Relaxed structures: PbSn2ZnS4

In PbSn2ZnS4, one Zn atom in 4 was replaced by Al, Cu or Ga. All runs used one cell of 32 atoms, in which the atoms and the lattice relaxed.

PbSn2ZnS4 (P1), relaxed in r2SCAN:
32
Lattice="-6.1527 1.9864 -6.5303 -7.7506 -5.9521 0.1874 -1.5998 7.936 6.7141" pbc="T T T"
S -8.004 0.001 -4.871
Sn -9.766 -1.983 -4.73
S -4.885 1.986 -3.954
S -12.636 0.002 -3.768
Zn -6.148 0.001 -3.468
Zn -6.148 3.97 -3.469
S -9.852 -1.982 -2.144
S -9.853 1.987 -2.145
Sn -3.78 1.986 -1.593
Sn -11.531 0.003 -1.406
Sn -11.532 3.971 -1.407
S -6.217 0.001 -1.153
S -6.218 3.97 -1.154
S -13.969 1.986 -0.967
Pb -7.762 -1.983 -0.105
Pb -7.762 1.985 -0.105
Pb -7.763 5.954 -0.106
S -1.852 1.983 1.658
S -9.603 0 1.845
Sn -3.614 -0.001 1.8
S -9.603 3.968 1.844
Sn -3.615 3.968 1.799
Sn -11.366 1.984 1.985
S -6.484 1.984 2.762
S -6.484 5.953 2.761
Zn -7.747 0 3.248
Zn -7.747 3.969 3.247
S -3.7 3.969 4.385
S -3.701 7.938 4.384
Sn -5.379 5.954 5.122
S -7.817 3.968 5.562
Pb -9.361 1.984 6.61

PbSn2ZnS4 (P1), relaxed in r2SCAN+rVV10:
32
Lattice="-6.1066 1.9851 -6.4578 -7.631 -5.9467 0.1278 -1.5267 7.929 6.5814" pbc="T T T"
S -7.917 0.002 -4.868
Sn -9.7 -1.981 -4.735
S -4.782 1.984 -3.947
S -12.414 0.003 -3.82
Zn -6.06 0.001 -3.479
Zn -6.06 3.967 -3.48
S -9.719 -1.979 -2.161
S -9.72 1.986 -2.162
Sn -3.762 1.985 -1.53
Sn -11.393 0.003 -1.404
Sn -11.394 3.969 -1.405
S -6.104 0.001 -1.175
S -6.105 3.966 -1.176
S -13.736 1.985 -1.05
Pb -7.671 -1.982 -0.136
Pb -7.672 1.984 -0.137
Pb -7.672 5.949 -0.138
S -1.811 1.982 1.589
S -9.443 0 1.715
Sn -3.594 -0.001 1.722
S -9.443 3.965 1.714
Sn -3.595 3.964 1.72
Sn -11.226 1.983 1.847
S -6.308 1.983 2.637
S -6.308 5.948 2.636
Zn -7.585 0 3.104
Zn -7.586 3.965 3.103
S -3.614 3.966 4.295
S -3.614 7.931 4.294
Sn -5.288 5.949 5.052
S -7.63 3.965 5.407
Pb -9.197 1.982 6.446

Al substituting for Zn in PbSn2ZnS4 (P1), 1 in 4, relaxed in r2SCAN:
32
Lattice="-6.1388 1.9276 -6.564 -7.8143 -5.8905 0.2282 -1.6244 7.8261 6.8133" pbc="T T T"
S -7.986 -0.035 -4.895
Sn -9.79 -1.992 -4.771
S -4.931 2.003 -3.921
S -12.754 -0.117 -3.671
Zn -6.185 -0.041 -3.435
Al -6.141 3.883 -3.402
S -9.854 -1.988 -2.154
S -9.867 1.879 -2.136
Sn -3.699 1.939 -1.547
Sn -11.571 3.861 -1.353
Sn -11.518 -0.054 -1.312
S -6.282 3.879 -1.169
S -6.225 -0.012 -1.127
S -14.062 1.913 -0.882
Pb -7.809 -1.98 -0.111
Pb -7.845 1.888 -0.028
Pb -7.844 5.874 -0.023
Sn -3.634 -0.027 1.835
S -1.81 1.954 1.797
S -9.689 -0.016 1.915
S -9.628 3.895 1.911
Sn -3.657 3.924 1.853
Sn -11.447 1.967 2.036
S -6.543 1.9 2.835
S -6.5 5.86 2.84
Zn -7.785 3.893 3.329
Zn -7.883 0.005 3.378
S -3.72 3.896 4.445
S -3.701 7.832 4.409
Sn -5.4 5.854 5.216
S -7.851 3.899 5.646
Pb -9.467 1.969 6.709

Al substituting for Zn in PbSn2ZnS4 (P1), 1 in 4, relaxed in PBEsol:
32
Lattice="-6.0749 1.9286 -6.4004 -7.604 -5.901 0.0998 -1.4742 7.8361 6.5206" pbc="T T T"
S -7.838 -0.031 -4.885
Sn -9.694 -1.995 -4.765
S -4.752 1.992 -3.935
S -12.362 -0.114 -3.815
Zn -6.022 -0.042 -3.459
Al -5.971 3.885 -3.438
S -9.669 -2 -2.169
S -9.662 1.883 -2.152
Sn -3.72 1.935 -1.414
Sn -11.316 -0.047 -1.312
Sn -11.343 3.863 -1.344
S -5.991 -0.012 -1.169
S -6.047 3.879 -1.2
S -13.603 1.907 -1.055
Pb -7.663 -1.972 -0.182
Pb -7.685 1.891 -0.099
Pb -7.669 5.879 -0.095
S -9.39 -0.02 1.627
S -1.724 1.969 1.611
S -9.32 3.895 1.629
Sn -3.605 -0.001 1.669
Sn -3.664 3.946 1.692
Sn -11.194 1.959 1.751
S -6.211 1.902 2.551
S -6.168 5.851 2.556
Zn -7.476 3.89 3.031
Zn -7.569 -0.002 3.059
S -3.562 7.834 4.234
S -3.567 3.892 4.265
Sn -5.234 5.854 5.064
S -7.496 3.904 5.33
Pb -9.161 1.95 6.347

Cu substituting for Zn in PbSn2ZnS4 (P1), 1 in 4, relaxed in r2SCAN:
32
Lattice="-6.1446 1.9839 -6.5063 -7.6929 -5.9296 0.1464 -1.5596 7.9131 6.6496" pbc="T T T"
S -7.977 -0.006 -4.873
Sn -9.764 -1.97 -4.734
S -4.867 1.97 -3.969
S -12.565 0.017 -3.829
Zn -6.108 0.001 -3.482
Cu -6.106 3.961 -3.528
S -9.797 1.999 -2.154
S -9.818 -1.961 -2.15
Sn -3.827 2.005 -1.603
Sn -11.521 0.005 -1.462
Sn -11.468 3.972 -1.429
S -6.164 0.005 -1.163
S -6.118 3.959 -1.245
S -13.872 1.984 -1.032
Pb -7.68 5.9 -0.152
Pb -7.721 -1.982 -0.082
Pb -7.682 2.017 -0.149
S -1.786 1.972 1.62
Sn -3.559 3.928 1.744
S -9.524 0.018 1.754
Sn -3.574 0.014 1.768
S -9.552 3.964 1.789
Sn -11.324 1.989 1.917
S -6.406 1.995 2.703
S -6.415 5.925 2.702
Zn -7.666 0.004 3.156
Zn -7.695 3.958 3.189
S -3.648 3.961 4.337
S -3.67 7.921 4.357
Sn -5.328 5.941 5.076
S -7.734 3.958 5.502
Pb -9.281 1.984 6.56

Cu substituting for Zn in PbSn2ZnS4 (P1), 1 in 4, relaxed in PBEsol:
32
Lattice="-6.0756 1.967 -6.341 -7.5074 -5.8951 0.0442 -1.4379 7.866 6.3886" pbc="T T T"
S -7.821 -0.007 -4.854
Sn -9.703 -1.954 -4.709
S -12.157 0.005 -3.894
S -4.642 1.959 -3.937
Cu -5.933 3.931 -3.567
Zn -5.949 0.004 -3.488
S -9.612 -1.951 -2.139
S -9.621 1.968 -2.149
Sn -11.316 -0.008 -1.404
Sn -3.797 1.994 -1.447
Sn -11.277 3.939 -1.38
S -5.955 3.931 -1.31
S -5.964 0.009 -1.189
S -13.491 1.962 -1.156
Pb -7.57 2.003 -0.2
Pb -7.57 5.856 -0.203
Pb -7.591 -1.98 -0.122
S -9.253 0.014 1.516
S -1.71 1.956 1.492
S -9.289 3.939 1.544
Sn -3.59 -0.001 1.619
Sn -3.542 3.904 1.598
Sn -11.156 1.992 1.672
S -6.101 1.978 2.463
S -6.107 5.891 2.464
Zn -7.386 -0.007 2.886
Zn -7.423 3.932 2.913
S -3.542 3.94 4.177
S -3.549 7.885 4.201
Sn -5.202 5.909 4.961
S -7.406 3.932 5.204
Pb -9.038 1.981 6.249

Ga substituting for Zn in PbSn2ZnS4 (P1), 1 in 4, relaxed in r2SCAN:
32
Lattice="-6.127 1.9234 -6.569 -7.7935 -5.9052 0.2141 -1.6093 7.8471 6.8185" pbc="T T T"
S -7.973 -0.034 -4.908
Sn -9.765 -1.997 -4.776
S -4.891 1.981 -3.946
S -12.692 -0.101 -3.694
Zn -6.167 -0.037 -3.449
Ga -6.132 3.884 -3.414
S -9.821 -2 -2.159
S -9.829 1.881 -2.16
Sn -3.697 1.934 -1.544
Sn -11.529 3.853 -1.362
Sn -11.471 -0.053 -1.333
S -6.208 -0.006 -1.138
S -6.247 3.879 -1.149
S -14.028 1.903 -0.892
Pb -7.781 -1.981 -0.117
Pb -7.826 1.897 -0.033
Pb -7.816 5.872 -0.021
Sn -3.642 -0.024 1.809
S -1.821 1.96 1.754
S -9.663 -0.021 1.91
S -9.601 3.899 1.916
Sn -3.657 3.936 1.851
Sn -11.415 1.972 2.028
S -6.522 1.907 2.839
S -6.481 5.87 2.843
Zn -7.76 3.9 3.335
Zn -7.856 0.001 3.373
S -3.705 3.897 4.445
S -3.69 7.844 4.416
Sn -5.379 5.863 5.219
S -7.822 3.908 5.652
Pb -9.434 1.97 6.709

Ga substituting for Zn in PbSn2ZnS4 (P1), 1 in 4, relaxed in PBEsol:
32
Lattice="-6.0593 1.9305 -6.4013 -7.5808 -5.9132 0.0946 -1.4657 7.8534 6.5203" pbc="T T T"
S -7.821 -0.025 -4.886
Sn -9.667 -1.992 -4.764
S -4.706 1.971 -3.954
S -12.293 -0.092 -3.823
Zn -5.999 -0.034 -3.462
Ga -5.966 3.888 -3.45
S -9.63 -2.002 -2.167
S -9.627 1.893 -2.161
Sn -3.699 1.937 -1.413
Sn -11.271 -0.041 -1.318
Sn -11.305 3.871 -1.345
S -5.973 -0.006 -1.17
S -6.011 3.884 -1.182
S -13.567 1.901 -1.057
Pb -7.636 -1.969 -0.177
Pb -7.661 1.9 -0.101
Pb -7.644 5.88 -0.093
S -9.361 -0.023 1.624
S -1.744 1.968 1.566
S -9.302 3.9 1.631
Sn -3.623 -0.009 1.659
Sn -11.171 1.967 1.749
Sn -3.661 3.957 1.683
S -6.194 1.912 2.559
S -6.158 5.862 2.558
Zn -7.461 3.899 3.034
Zn -7.541 -0.007 3.057
S -3.548 7.842 4.235
S -3.555 3.894 4.258
Sn -5.216 5.86 5.062
S -7.469 3.913 5.332
Pb -9.124 1.952 6.347

Ga substituting for Zn in PbSn2ZnS4 (P1), 1 in 4, relaxed in r2SCAN+rVV10:
32
Lattice="-6.0669 1.9192 -6.5085 -7.6597 -5.9021 0.1558 -1.5334 7.8424 6.7031" pbc="T T T"
S -7.873 -0.035 -4.907
Sn -9.683 -1.996 -4.79
S -4.786 1.976 -3.95
S -12.454 -0.101 -3.754
Zn -6.07 -0.038 -3.459
Ga -6.036 3.879 -3.429
S -9.666 -2.002 -2.184
S -9.668 1.877 -2.181
Sn -3.665 1.926 -1.492
Sn -11.355 3.849 -1.364
Sn -11.308 -0.053 -1.34
S -6.073 -0.006 -1.158
S -6.115 3.873 -1.168
S -13.757 1.898 -0.971
Pb -7.673 -1.973 -0.141
Pb -7.709 1.895 -0.057
Pb -7.697 5.866 -0.046
Sn -3.62 -0.017 1.738
S -1.783 1.962 1.685
S -9.493 -0.021 1.787
S -9.428 3.894 1.798
Sn -3.646 3.938 1.772
Sn -11.26 1.969 1.899
S -6.342 1.907 2.727
S -6.298 5.861 2.731
Zn -7.69 0 3.243
Zn -7.594 3.896 3.212
S -3.586 7.832 4.333
S -3.597 3.888 4.356
Sn -5.26 5.85 5.155
S -7.626 3.907 5.519
Pb -9.246 1.964 6.569
